Relaxed structures: Mo4SSe5Te2

The S and Se atoms of Mo4SSe5Te2 were arranged in different patterns on the sites that they share. All patterns used one cell of 12 atoms with 6 of these sites, and the atoms and the lattice relaxed.

Mo4SSe5Te2 (P3m1), P3m1 order with 15% unlike pairs, relaxed in PBE+D3(BJ) (VASP):
{"group": "P3m1", "cell": {"a": 3.314, "c": 25.787}, "sites": [["Mo", "1a", 0, 0, 0.132], ["Mo", "1a", 0, 0, 0.628], ["Mo", "1b", "1/3", "2/3", 0.368], ["Mo", "1b", "1/3", "2/3", 0.8728], ["S", "1a", 0, 0, 0.3099], ["Se", "1a", 0, 0, 0.433], ["Se", "1a", 0, 0, 0.8082], ["Se", "1a", 0, 0, 0.9373], ["Se", "1b", "1/3", "2/3", 0.1959], ["Se", "1b", "1/3", "2/3", 0.6919], ["Te", "1b", "1/3", "2/3", 0.0581], ["Te", "1b", "1/3", "2/3", 0.5541]]}

Mo4SSe5Te2 (P3m1), P3m1 order with 4% unlike pairs, relaxed in PBE+D3(BJ) (VASP):
{"group": "P3m1", "cell": {"a": 3.313, "c": 25.74}, "sites": [["Mo", "1a", 0, 0, 0.131], ["Mo", "1a", 0, 0, 0.6267], ["Mo", "1b", "1/3", "2/3", 0.3764], ["Mo", "1b", "1/3", "2/3", 0.8714], ["S", "1a", 0, 0, 0.4346], ["Se", "1a", 0, 0, 0.3112], ["Se", "1a", 0, 0, 0.8067], ["Se", "1a", 0, 0, 0.936], ["Se", "1b", "1/3", "2/3", 0.195], ["Se", "1b", "1/3", "2/3", 0.6907], ["Te", "1b", "1/3", "2/3", 0.0569], ["Te", "1b", "1/3", "2/3", 0.5526]]}
